Relaxed structures: TiPtS2Se2

One point defect at a time was put into TiPtS2Se2: S vacancy (next to 1 Pt and 2 Ti); Li interstitial. The perfect cell has 24 atoms. Its lattice was held, and the atoms relaxed.

A neutral S vacancy (next to 1 Pt and 2 Ti) in TiPtS2Se2 (Pm), 24-atom cell, relaxed in r2SCAN+rVV10 (doubtful: the cells may differ in a second way, such as a distortion that only some of them made, so their differences needn't come from the stated change):
23
Lattice="-5.9256 0 -5.8846 5.9179 0 -5.8883 5.9217 -7.0943 -0.0018" pbc="T T T"
Ti 5.882 -6.965 -11.061
S 4.591 -5.321 -9.792
Se 1.242 -3.602 -8.792
Se 1.302 -0.005 -8.781
Pt 5.86 -5.321 -7.751
Pt -0.076 -1.78 -7.731
S 4.435 -7.088 -6.868
S 10.304 -7.034 -6.932
S -1.539 -3.608 -6.928
S 4.435 -3.554 -6.868
Se 1.67 -1.883 -5.902
Se -4.252 -1.664 -5.9
Se 7.371 -5.321 -5.72
Se 1.786 -5.321 -5.513
Ti -0.036 -3.676 -5.172
Ti 5.997 -3.282 -5.174
Ti 0.075 -0.265 -5.173
S -1.278 -1.78 -3.918
S 4.644 -1.767 -3.92
Se 7.167 -7.04 -2.907
Se 1.306 -3.543 -2.895
Pt -0.072 -1.767 -1.844
Pt 5.857 -5.321 -1.737

A neutral S vacancy (next to 1 Pt and 2 Ti) in TiPtS2Se2 (Pm), 24-atom cell, relaxed in rVV10 (doubtful: the cells may differ in a second way, such as a distortion that only some of them made, so their differences needn't come from the stated change):
23
Lattice="-5.8599 0 -5.9726 5.8603 0 -5.9844 5.8601 -7.2073 -0.0059" pbc="T T T"
Ti 5.817 -7.072 -11.248
S 4.519 -5.406 -9.964
Se 1.268 -3.664 -8.94
Se 1.337 0 -8.938
Pt 5.805 -5.406 -7.876
Pt -0.073 -1.807 -7.851
S 4.355 -7.197 -6.97
S 10.154 -7.142 -7.037
S -1.566 -3.669 -7.025
S 4.355 -3.614 -6.97
Se 1.699 -1.915 -5.978
Se -4.161 -1.689 -5.972
Se 7.322 -5.406 -5.788
Se 1.829 -5.406 -5.552
Ti -0.043 -3.739 -5.264
Ti 5.931 -3.325 -5.267
Ti 0.071 -0.278 -5.261
S -1.29 -1.813 -3.992
S 4.57 -1.791 -3.998
Se 7.128 -7.147 -2.967
Se 1.336 -3.604 -2.96
Pt -0.073 -1.796 -1.872
Pt 5.781 -5.406 -1.779

A neutral Li interstitial in TiPtS2Se2 (Pm), 24-atom cell, relaxed in r2SCAN+rVV10:
25
Lattice="-5.9256 0 -5.8846 5.9179 0 -5.8883 5.9217 -7.0943 -0.0018" pbc="T T T"
Ti -0.156 -0.015 -10.551
S 4.301 -5.338 -9.89
Se 7.485 -7.077 -8.852
Se 1.563 -3.564 -8.85
Pt 5.911 -5.327 -7.992
Pt -0.039 -1.774 -7.99
Li 3.146 -1.774 -7.627
S 4.679 -7.089 -6.933
S -1.242 -3.552 -6.931
S 4.715 -3.542 -6.922
S 4.715 -0.005 -6.922
Se 1.37 -5.33 -5.88
Se 7.292 -5.311 -5.882
Se 1.313 -1.774 -5.867
Se 7.318 -1.774 -5.857
Ti 5.769 -7.027 -4.672
Ti -0.153 -3.615 -4.67
Ti 5.769 -3.533 -4.667
S 4.305 -5.303 -4.003
S -1.566 -1.774 -3.996
S 4.306 -1.774 -4.007
Se 7.509 -7.08 -2.949
Se 1.587 -3.561 -2.948
Pt 5.915 -5.315 -2.105
Pt 0.055 -1.774 -2.084

A neutral Li interstitial in TiPtS2Se2 (Pm), 24-atom cell, relaxed in rVV10:
25
Lattice="-5.8599 0 -5.9726 5.8603 0 -5.9844 5.8601 -7.2073 -0.0059" pbc="T T T"
Se 1.435 -1.802 -11.904
Ti -0.163 -0.01 -10.706
S 4.215 -5.42 -10.086
Se 7.45 -7.186 -9.007
Se 1.59 -3.625 -9.002
Pt 5.85 -5.41 -8.124
Pt -0.043 -1.802 -8.116
Li 3.128 -1.802 -7.741
S 4.607 -7.2 -7.029
S -1.253 -3.611 -7.023
S 4.652 -3.599 -7.02
S 4.652 -0.005 -7.02
Se 1.403 -5.41 -5.955
Se 7.263 -5.401 -5.961
Se 1.337 -1.802 -5.935
Ti 5.7 -7.145 -4.731
Ti -0.16 -3.666 -4.725
Ti 5.697 -3.594 -4.734
S 4.215 -5.391 -4.107
S -1.598 -1.802 -4.094
S 4.219 -1.802 -4.11
Se 7.483 -7.191 -3.01
Se 1.623 -3.62 -3.004
Pt 5.85 -5.401 -2.146
Pt 0.065 -1.802 -2.121
